Relaxed structures: LaYRu2Zn

One point defect at a time was put into LaYRu2Zn: Y-on-Zn antisite; Y vacancy; Ru-on-La antisite. The perfect cell has 30 atoms. Its lattice was held, and the atoms relaxed.

LaYRu2Zn (Imm2), relaxed in r2SCAN:
{"group": "Imm2", "cell": {"a": 4.332, "b": 5.698, "c": 8.369}, "sites": [["La", "2b", 0, 0.5, 0.9984], ["Ru", "4d", 0, 0.2292, 0.7176], ["Y", "2b", 0, 0.5, 0.4183], ["Zn", "2a", 0, 0, 0.2051]]}

LaYRu2Zn (Imm2), relaxed in PBEsol:
{"group": "Imm2", "cell": {"a": 4.264, "b": 5.667, "c": 8.275}, "sites": [["La", "2a", 0, 0, 0.0001], ["Ru", "4d", 0, 0.2691, 0.283], ["Y", "2a", 0, 0, 0.5819], ["Zn", "2b", 0, 0.5, 0.795]]}

A neutral Y-on-Zn antisite in LaYRu2Zn (Imm2), 30-atom cell, relaxed in r2SCAN:
30
Lattice="8.6634 0 0 -4.3317 0 8.3687 -2.1658 -8.5471 -4.1843" pbc="T T T"
Ru 2.151 -4.252 -1.955
Ru 6.514 -4.278 -1.909
Ru -2.318 -6.893 -1.78
Ru 2.313 -6.888 -1.752
La 0.019 -5.637 0.009
La 4.318 -5.648 -0.04
La 4.527 0 0.022
La 8.47 0 0.026
Y 2.172 -2.902 0.668
Y 6.492 -2.908 0.657
Ru 4.317 -4.295 2.23
Ru -0.01 -7.28 2.267
Ru 0.016 -4.269 2.276
Zn -2.169 -5.759 2.436
Ru -0.152 -1.655 2.405
Ru 4.478 -1.659 2.432
Zn 2.17 -5.772 2.456
Y 2.172 0 2.503
Zn 6.49 0 2.532
Ru -4.322 -7.289 2.57
La -2.18 -2.899 4.144
La 2.185 -2.91 4.193
Y -0.006 -5.639 4.842
Y -4.326 -5.645 4.852
Y -0.194 0 4.94
Y 4.523 0 4.961
Ru 2.156 -1.267 6.452
Zn -4.328 -2.775 6.64
Zn -0.004 -2.788 6.621
Ru -2.156 -1.258 6.754

A neutral Y-on-Zn antisite in LaYRu2Zn (Imm2), 30-atom cell, relaxed in PBEsol:
30
Lattice="8.5271 0 0 -4.2636 0 8.2751 -2.1318 -8.5002 -4.1376" pbc="T T T"
Ru 6.414 -4.271 -1.856
Ru 2.115 -4.247 -1.911
Ru -2.274 -6.877 -1.765
Ru 2.27 -6.871 -1.734
La 0.016 -5.613 -0.002
La 4.25 -5.627 -0.034
Y 2.135 -2.884 0.663
Y 6.392 -2.89 0.657
Ru -0.01 -7.218 2.238
Ru 4.247 -4.254 2.227
Ru 0.019 -4.23 2.282
Zn -2.133 -5.71 2.417
Zn 2.134 -5.73 2.433
Ru -0.142 -1.623 2.373
Ru 4.401 -1.63 2.404
Ru -4.252 -7.232 2.531
Y 2.138 0 2.455
Zn 6.388 0 2.497
La -2.145 -2.874 4.103
La 2.148 -2.887 4.136
Y -4.26 -5.616 4.801
Y -0.004 -5.61 4.795
Y -0.177 0 4.875
Y 4.438 0 4.897
Ru 2.121 -1.282 6.375
Zn -4.261 -2.77 6.571
Zn -0.001 -2.79 6.554
Ru -2.121 -1.269 6.668
La 0.192 0 8.269
La 4.073 0 8.273

A neutral Y vacancy in LaYRu2Zn (Imm2), 30-atom cell, relaxed in r2SCAN:
29
Lattice="8.6634 0 0 -4.3317 0 8.3687 -2.1658 -8.5471 -4.1843" pbc="T T T"
Ru -2.166 -7.181 -1.891
Ru 2.163 -7.178 -1.771
Ru 6.504 -4.676 -1.721
Ru 2.159 -4.723 -1.639
Zn 4.324 -3.221 -1.556
La 4.511 -5.969 0.115
La -0.158 -5.898 0.112
Y 2.228 -2.83 0.745
Y 6.433 -2.754 0.746
Ru -0.001 -1.366 2.293
Zn 2.189 0 2.272
Zn 6.47 0 2.267
Ru -4.359 -6.978 2.416
Ru 0.027 -6.982 2.409
Ru 4.329 -1.369 2.414
Zn 2.169 -5.462 2.534
Ru 0.006 -3.871 2.464
Ru 4.325 -3.824 2.545
Zn -2.174 -5.327 2.629
La -1.987 -2.578 4.299
La 2.007 -2.649 4.297
Y -0.065 -5.794 4.93
Y -4.27 -5.717 4.929
Y 4.308 0 4.974
Ru -2.193 -1.569 6.6
Ru 2.192 -1.565 6.594
Zn -4.328 -3.085 6.718
La -0.007 0 7.045
La 4.35 0 8.179

A neutral Y vacancy in LaYRu2Zn (Imm2), 30-atom cell, relaxed in PBEsol:
29
Lattice="8.5271 0 0 -4.2636 0 8.2751 -2.1318 -8.5002 -4.1376" pbc="T T T"
Ru -2.131 -7.093 -1.908
Ru 2.129 -7.119 -1.761
Ru 6.407 -4.574 -1.671
Ru 2.119 -4.653 -1.614
La -0.163 -5.859 0.098
La 4.443 -5.912 0.096
Y 2.18 -2.821 0.734
Y 6.342 -2.748 0.734
Ru 0.001 -1.407 2.23
Zn 2.144 0 2.243
Zn 6.381 0 2.245
Ru -4.297 -6.977 2.393
Ru 0.032 -6.986 2.389
Ru 4.261 -1.381 2.376
Zn 2.139 -5.456 2.507
Ru 0.011 -3.927 2.466
Ru 4.251 -3.848 2.523
Zn -2.145 -5.343 2.596
La -1.952 -2.588 4.234
La 1.969 -2.642 4.236
Y -0.053 -5.752 4.872
Y -4.215 -5.68 4.871
Y 4.247 0 4.896
Ru -2.165 -1.524 6.53
Ru 2.164 -1.514 6.526
Zn -4.256 -3.045 6.645
Zn -0.013 -3.158 6.734
La -0.001 0 7.045
La 4.28 0 8.107

A neutral Ru-on-La antisite in LaYRu2Zn (Imm2), 30-atom cell, relaxed in r2SCAN:
30
Lattice="8.6634 0 0 -4.3317 0 8.3687 -2.1658 -8.5471 -4.1843" pbc="T T T"
Ru -2.208 -6.904 -1.88
Ru 2.166 -4.376 -1.86
Zn -0.01 -8.447 -1.796
Ru 6.508 -4.47 -1.773
Zn 4.304 -8.45 -1.723
Ru 2.145 -6.909 -1.624
La 0.066 -5.673 0.099
La 4.261 -5.654 0.122
La 4.401 -0.012 0.07
Y 2.07 -2.581 0.51
Y 6.563 -2.732 0.582
Ru -0.02 -1.32 2.12
Ru 4.303 -1.483 2.216
Ru 4.364 -4.383 2.344
Ru 0.073 -3.848 2.309
Zn -2.107 -5.85 2.478
Zn 2.137 -5.819 2.631
Ru 0.132 -7.509 2.742
Ru -4.647 -7.675 2.884
La -2.291 -2.891 4.006
La 2.295 -2.835 3.964
Ru 2.089 -8.153 4.326
Y 0.019 -0.132 4.849
Y -4.355 -5.758 4.933
Y 0.018 -5.665 4.906
Y 4.303 -0.024 5.018
Ru -2.14 -1.427 6.317
Zn -4.345 -2.908 6.546
Zn 0.027 -2.896 6.483
Ru 2.175 -1.424 6.451

A neutral Ru-on-La antisite in LaYRu2Zn (Imm2), 30-atom cell, relaxed in PBEsol:
30
Lattice="8.5271 0 0 -4.2636 0 8.2751 -2.1318 -8.5002 -4.1376" pbc="T T T"
Ru -2.165 -6.919 -1.91
Zn -0.018 -8.431 -1.8
Ru 2.132 -4.327 -1.827
Zn 4.247 -8.436 -1.729
Ru 6.402 -4.462 -1.748
Ru 2.116 -6.901 -1.621
La 4.326 -0.016 0.045
La 0.054 -5.658 0.073
La 4.201 -5.632 0.096
Y 2.054 -2.637 0.546
Y 6.448 -2.739 0.6
Ru -0.02 -1.372 2.099
Ru 4.238 -1.478 2.227
Ru 4.275 -4.292 2.323
Ru 0.034 -3.962 2.303
Zn -2.104 -5.81 2.448
Zn 2.1 -5.74 2.581
Ru 0.115 -7.384 2.673
Ru -4.495 -7.493 2.774
La -2.226 -2.872 4.009
La 2.228 -2.83 3.976
Ru 2.083 -8.151 4.203
Y 0.011 -0.114 4.792
Y -4.271 -5.711 4.874
Y -0.002 -5.651 4.859
Y 4.238 -0.019 4.938
Ru -2.119 -1.369 6.306
Zn 0.027 -2.856 6.447
Ru 2.153 -1.382 6.413
Zn -4.278 -2.861 6.516
